Relaxed structures from a DFT study of Cu on Si's site in SiC (F-43m)

They can include metastable forms and reference structures, such as a clean host or a free molecule. Learned potentials proposed many of the starting structures, and made any amorphous part.

A periodic cell (C36CuSi35, net moment 3 μB), relaxed in DD-RSH-CAM:
72
Lattice="0 -4.3567 8.7134 8.7134 0 4.3567 -4.3567 8.7134 0" pbc="T T T"
C -1.089 3.272 1.093
C 1.175 1.173 1.171
Si 2.192 -0.007 2.187
Si -0.007 2.187 2.187
Si -2.181 4.354 2.185
Si 2.18 4.352 2.178
Si -0.003 6.529 2.179
C 1.095 -1.09 3.269
C -1.091 1.096 3.27
C 3.282 1.09 3.275
C 1.093 3.277 3.277
C -1.091 5.443 3.27
C 3.262 5.442 3.267
C 1.086 7.619 3.263
Si 2.171 6.529 4.348
Si 0.005 0.007 4.35
Si 4.366 0 4.36
Si 2.182 2.178 4.355
Si 6.527 2.192 4.367
Si -0.003 4.354 4.358
Si 4.351 4.361 4.36
Si -2.176 6.535 4.358
C 3.274 -1.091 5.442
C 1.092 1.091 5.444
C 5.447 1.092 5.449
C -1.086 3.262 5.439
C 3.263 3.27 5.448
C -3.268 5.446 5.442
C 1.083 5.441 5.443
C 5.446 5.441 5.451
C 3.196 7.55 5.52
Si 0.012 -2.165 6.525
Si 4.361 -2.176 6.533
Si 2.184 0 6.528
Si 6.531 0.01 6.543
Si 0 2.176 6.534
Si 4.354 2.18 6.533
Si -2.175 4.364 6.527
Si 2.175 4.359 6.537
Si 4.367 6.528 6.546
C 1.098 -1.087 7.621
C 5.44 -1.091 7.628
C -1.081 1.08 7.626
C 3.267 1.089 7.621
C -3.194 3.19 7.551
C 1.086 3.265 7.624
C 5.441 3.264 7.627
C -1.088 5.447 7.616
C 3.266 5.436 7.634
Cu 0.002 -4.349 8.714
Si 2.192 -2.171 8.703
Si 6.536 -2.176 8.713
Si 0.007 -0.005 8.715
Si 4.357 0.001 8.709
Si -2.172 2.169 8.725
Si 2.175 2.173 8.709
Si 6.532 2.18 8.716
Si -0.006 4.357 8.707
Si 4.355 4.351 8.721
C 5.438 -3.268 9.792
C 3.279 -1.079 9.804
C 7.624 -1.076 9.791
C 1.09 1.086 9.805
C 5.442 1.085 9.798
C -1.086 3.264 9.802
C 3.26 3.259 9.801
Si 4.361 -2.176 10.891
Si 6.536 0.004 10.891
Si 4.344 2.169 10.887
Si 2.169 4.349 10.884
C 7.545 -3.186 11.9
C 5.438 -1.077 11.98

A periodic cell (C36CuSi35, charge -1, net moment 2 μB), relaxed in DD-RSH-CAM:
72
Lattice="0 -4.3567 8.7134 8.7134 0 4.3567 -4.3567 8.7134 0" pbc="T T T"
C -1.094 3.268 1.088
C 1.202 1.197 1.2
Si 2.194 -0.017 2.192
Si -0.017 2.186 2.186
Si -2.184 4.365 2.171
Si 2.184 4.366 2.184
Si 0.005 6.537 2.179
C 1.091 -1.091 3.27
C -1.094 1.093 3.268
C 3.281 1.088 3.28
C 1.095 3.278 3.271
C -1.088 5.447 3.264
C 3.267 5.457 3.273
C 1.091 7.624 3.27
Si -0.001 0.006 4.349
Si 6.538 2.171 4.34
Cu 4.306 8.63 4.309
Si 4.371 -0.002 4.365
Si -2.177 2.181 4.358
Si 2.182 2.18 4.356
Si 0.003 4.356 4.354
Si 4.353 4.369 4.356
Si -2.18 6.533 4.358
Si 2.18 6.544 4.379
C 3.269 -1.09 5.446
C 1.092 1.091 5.442
C -1.072 3.269 5.425
C 3.266 3.27 5.447
C -3.263 5.444 5.442
C 1.08 5.435 5.444
C 5.441 5.455 5.444
C 5.446 1.09 5.452
C 3.175 7.561 5.55
Si -0.014 -2.187 6.534
Si 4.36 -2.179 6.537
Si 2.178 0 6.533
Si 6.526 -0.013 6.546
Si -0.001 2.178 6.531
Si 4.36 2.18 6.533
Si -2.17 4.343 6.523
Si 2.177 4.359 6.539
Si 4.334 6.54 6.54
C -3.171 3.211 7.534
C 1.095 -1.094 7.618
C 5.422 -1.083 7.64
C -1.074 1.073 7.625
C 3.264 1.093 7.623
C 1.086 3.266 7.625
C 5.446 3.269 7.624
C -1.087 5.442 7.614
C 3.268 5.43 7.641
Si 2.191 -2.175 8.694
Si 6.529 -2.175 8.712
Si 0.006 -0.01 8.711
Si 4.352 0.002 8.716
Si -2.176 2.183 8.692
Si 2.179 2.182 8.718
Si -0.006 4.36 8.711
Si 4.356 4.353 8.724
C 5.432 -3.268 9.792
C 3.269 -1.076 9.806
C 7.627 -1.077 9.787
C 1.091 1.086 9.802
C 5.441 1.082 9.793
C -1.085 3.263 9.8
C 3.268 3.264 9.807
Si 4.357 -2.175 10.89
Si 6.534 0 10.888
Si 4.375 2.187 10.896
Si 2.184 4.373 10.898
C 7.57 -3.204 11.92
C 5.433 -1.077 11.983

A periodic cell (C36CuSi35, charge -2, net moment 1 μB), relaxed in DD-RSH-CAM:
72
Lattice="0 -4.3567 8.7134 8.7134 0 4.3567 -4.3567 8.7134 0" pbc="T T T"
C -1.087 3.269 1.09
C 1.185 1.177 1.152
Si 2.178 0.025 2.165
Si 0.03 2.173 2.161
Si -2.177 4.356 2.175
Si 2.187 4.363 2.186
Si -0.001 6.542 2.18
C -1.083 1.093 3.25
C 1.09 -1.088 3.259
C 3.284 1.09 3.284
C 1.093 3.283 3.276
C -1.089 5.444 3.268
C 3.26 5.454 3.273
C 1.085 7.625 3.27
Si -0.001 0.005 4.337
Si 6.533 2.185 4.337
Si 4.367 0.006 4.362
Si -2.17 2.171 4.351
Si 2.183 2.183 4.354
Si 0.001 4.349 4.357
Si 4.349 4.377 4.358
Si -2.185 6.535 4.355
Si 2.173 6.537 4.38
C 3.268 -1.09 5.445
C 1.093 1.088 5.44
C -1.078 3.262 5.428
C 1.065 5.424 5.443
C 5.447 1.093 5.452
C 3.266 3.272 5.451
C -3.268 5.443 5.451
C 5.448 5.444 5.45
C 3.169 7.523 5.523
Si -0.025 -2.18 6.543
Si 2.177 -0.004 6.536
Si 6.54 -0.025 6.522
Si -0.002 2.172 6.532
Si 4.36 2.179 6.536
Si -2.183 4.328 6.544
Si 2.174 4.361 6.54
Si -0.001 6.528 6.538
Si 4.331 6.537 6.526
C 1.1 -1.095 7.623
C 5.427 -1.087 7.632
C -1.065 1.064 7.627
C 3.265 1.092 7.626
C -3.168 3.172 7.555
C 1.088 3.262 7.625
C 5.447 3.266 7.628
C -1.092 5.442 7.618
C 3.27 5.426 7.645
Cu 0.006 -4.351 8.713
Si 2.184 -2.183 8.731
Si 6.529 -2.176 8.711
Si 0.01 -0.014 8.711
Si 4.362 0.001 8.717
Si -2.176 2.174 8.696
Si 2.181 2.183 8.725
Si -0.011 4.359 8.708
Si 4.354 4.35 8.732
C 5.425 -3.269 9.786
C 3.28 -1.065 9.802
C 7.627 -1.072 9.779
C 1.09 1.087 9.806
C 5.447 1.081 9.782
C -1.085 3.264 9.801
C 3.268 3.263 9.82
Si 4.357 -2.167 10.892
Si 6.536 0.003 10.886
Si 4.385 2.18 10.908
Si 2.178 4.387 10.906
C 7.527 -3.165 11.908
C 5.424 -1.06 11.986

A periodic cell (C36CuSi35, charge -3), relaxed in DD-RSH-CAM:
72
Lattice="0 -4.3567 8.7134 8.7134 0 4.3567 -4.3567 8.7134 0" pbc="T T T"
C -1.085 3.267 1.092
C 1.195 1.185 1.187
Si 2.167 0.025 2.161
Si 0.034 2.163 2.158
Si -2.177 4.356 2.168
Si 2.188 4.364 2.188
Si -0.002 6.546 2.179
C 1.095 -1.089 3.268
C -1.08 1.1 3.259
C 3.293 1.084 3.29
C 1.093 3.292 3.282
C -1.09 5.447 3.265
C 3.256 5.456 3.275
C 1.087 7.624 3.269
Si 0.001 0.008 4.338
Si 2.185 2.183 4.348
Si 6.555 2.169 4.328
Si 4.376 0.004 4.367
Si -2.171 2.168 4.357
Si 0.002 4.355 4.36
Si 4.35 4.379 4.356
Si -2.188 6.533 4.357
Si 2.191 6.558 4.389
C 3.27 -1.093 5.446
C 1.097 1.091 5.442
C -1.077 3.268 5.426
C -3.269 5.441 5.444
C 1.065 5.43 5.444
C 5.457 1.093 5.453
C 3.267 3.271 5.452
C 5.445 5.446 5.452
C 3.17 7.527 5.546
Si -0.027 -2.193 6.547
Si 2.175 -0.01 6.538
Si 6.559 -0.023 6.521
Si -0.01 2.173 6.53
Si 4.366 2.176 6.532
Si 2.174 4.367 6.539
Si 0 6.528 6.544
Si 4.33 6.554 6.523
Si -2.2 4.327 6.55
C -3.17 3.166 7.526
C 1.099 -1.099 7.623
C 5.427 -1.083 7.633
C -1.068 1.065 7.63
C 3.262 1.093 7.622
C 1.085 3.261 7.621
C 5.449 3.264 7.626
C -1.098 5.44 7.616
C 3.273 5.423 7.647
Cu 0.003 -4.352 8.714
Si 2.168 -2.201 8.739
Si 6.529 -2.176 8.711
Si 0.009 -0.017 8.71
Si 4.359 -0.002 8.714
Si -2.197 2.192 8.688
Si 2.18 2.183 8.722
Si 4.353 4.347 8.73
Si -0.019 4.358 8.705
C 5.422 -3.275 9.779
C 3.277 -1.064 9.803
C 7.63 -1.069 9.777
C 1.089 1.088 9.805
C 5.44 1.075 9.779
C -1.089 3.263 9.799
C 3.265 3.257 9.812
Si 4.357 -2.172 10.89
Si 6.534 0.003 10.885
Si 4.383 2.189 10.914
Si 2.191 4.384 10.909
C 7.522 -3.166 11.878
C 5.425 -1.062 11.986

A periodic cell (C36CuSi35, charge +3), relaxed in DD-RSH-CAM:
72
Lattice="0 -4.3567 8.7134 8.7134 0 4.3567 -4.3567 8.7134 0" pbc="T T T"
C -1.098 3.262 1.087
C 1.198 1.187 1.201
Si 2.207 -0.047 2.205
Si -0.043 2.192 2.202
Si -2.185 4.343 2.188
Si -0.007 6.513 2.169
C 1.089 -1.097 3.269
C -1.107 1.091 3.27
C 3.273 1.091 3.272
C 1.099 3.27 3.275
C -1.1 5.441 3.26
C 3.257 5.431 3.257
C 1.075 7.611 3.254
Si -0.016 4.36 4.341
Si 2.147 6.5 4.3
Si 0.003 0.002 4.353
Si 4.353 -0.018 4.359
Si 2.175 2.171 4.36
Si 6.502 2.192 4.393
Si 4.343 4.349 4.362
Si -2.171 6.532 4.355
C 3.265 -1.096 5.441
C 1.085 1.082 5.436
C 5.428 1.089 5.444
C -1.087 3.254 5.429
C 3.261 3.266 5.442
C -3.272 5.444 5.431
C 1.093 5.45 5.446
C 5.443 5.429 5.447
C 3.183 7.537 5.521
Si 0.033 -2.161 6.503
Si 2.179 0.003 6.522
Si -0.003 2.171 6.524
Si 4.336 2.18 6.536
Si 2.174 4.348 6.524
Si -2.168 4.388 6.502
Si -0.002 6.538 6.521
Si 6.501 0.034 6.551
Si 4.399 6.503 6.557
C -3.193 3.171 7.534
C 1.087 -1.092 7.612
C 5.431 -1.101 7.628
C -1.091 1.077 7.608
C 3.258 1.085 7.616
C 1.077 3.261 7.61
C 5.434 3.26 7.621
C -1.088 5.444 7.612
C 3.252 5.439 7.621
Cu -0.006 -4.325 8.706
Si 2.199 -2.164 8.669
Si 6.529 -2.186 8.708
Si 0.002 -0.011 8.716
Si 4.337 0.005 8.698
Si 2.16 2.164 8.69
Si 6.517 2.182 8.713
Si -0.008 4.336 8.696
Si 4.356 4.342 8.709
Si -2.162 2.14 8.752
C 5.428 -3.267 9.787
C 3.276 -1.086 9.811
C 7.604 -1.084 9.787
C 1.082 1.079 9.795
C 5.443 1.091 9.807
C -1.092 3.254 9.798
C 3.248 3.255 9.782
Si 4.353 -2.19 10.89
Si 2.163 -0.013 10.876
Si 6.526 -0.004 10.894
Si 4.294 2.143 10.857
Si 2.142 4.305 10.854
C 7.513 -3.191 11.871
C 5.433 -1.088 11.969

A periodic cell (C36CuSi35, charge +1), relaxed in DD-RSH-CAM:
72
Lattice="0 -4.3567 8.7134 8.7134 0 4.3567 -4.3567 8.7134 0" pbc="T T T"
C 1.211 1.136 1.129
C -1.101 3.26 1.092
Si 2.219 -0.034 2.185
Si -0.025 2.164 2.17
Si -2.188 4.361 2.183
Si 0 6.514 2.176
C 1.095 -1.084 3.264
C -1.103 1.088 3.27
C 3.278 1.09 3.272
C 1.099 3.261 3.256
C -1.095 5.44 3.265
C 3.26 5.461 3.268
C 1.064 7.613 3.261
Si 0.002 4.348 4.339
Si 2.142 6.53 4.34
Si 0.006 0.004 4.358
Si 4.354 -0.005 4.364
Si -2.179 2.189 4.364
Si 2.18 2.176 4.353
Si 6.49 2.19 4.391
Si 4.346 4.373 4.36
Si -2.174 6.534 4.358
Cu 4.359 8.662 4.353
C 3.269 -1.091 5.447
C 1.094 1.087 5.444
C -1.066 3.265 5.426
C 3.259 3.277 5.442
C -3.261 5.443 5.449
C 1.084 5.436 5.434
C 5.448 5.459 5.437
C 5.412 1.101 5.462
C 3.132 7.607 5.496
Si 0.027 -2.191 6.55
Si 4.374 -2.171 6.528
Si 2.182 0 6.532
Si 0.007 2.175 6.532
Si 4.334 2.191 6.543
Si -2.129 4.366 6.509
Si 2.176 4.363 6.527
Si 4.373 6.557 6.523
Si 6.49 0.022 6.556
C 1.104 -1.102 7.628
C 5.43 -1.079 7.648
C -1.065 1.069 7.627
C 3.26 1.091 7.631
C -3.129 3.245 7.571
C 1.095 3.267 7.62
C 5.437 3.27 7.627
C -1.055 5.451 7.607
C 3.263 5.462 7.612
Si 2.221 -2.18 8.678
Si 6.536 -2.171 8.716
Si 0.011 -0.019 8.719
Si 4.346 0.011 8.722
Si -2.138 2.167 8.72
Si 2.173 2.176 8.713
Si 0.008 4.349 8.703
Si 4.36 4.364 8.716
C 5.441 -3.262 9.793
C 3.279 -1.085 9.812
C 7.622 -1.092 9.812
C 1.093 1.078 9.803
C 5.449 1.106 9.827
C -1.063 3.254 9.802
C 3.259 3.276 9.802
Si 4.36 -2.18 10.894
Si 2.181 -0.005 10.886
Si 6.538 0.001 10.908
Si 4.341 2.2 10.903
Si 2.142 4.327 10.886
C 7.499 -3.218 11.946
C 5.429 -1.076 11.984
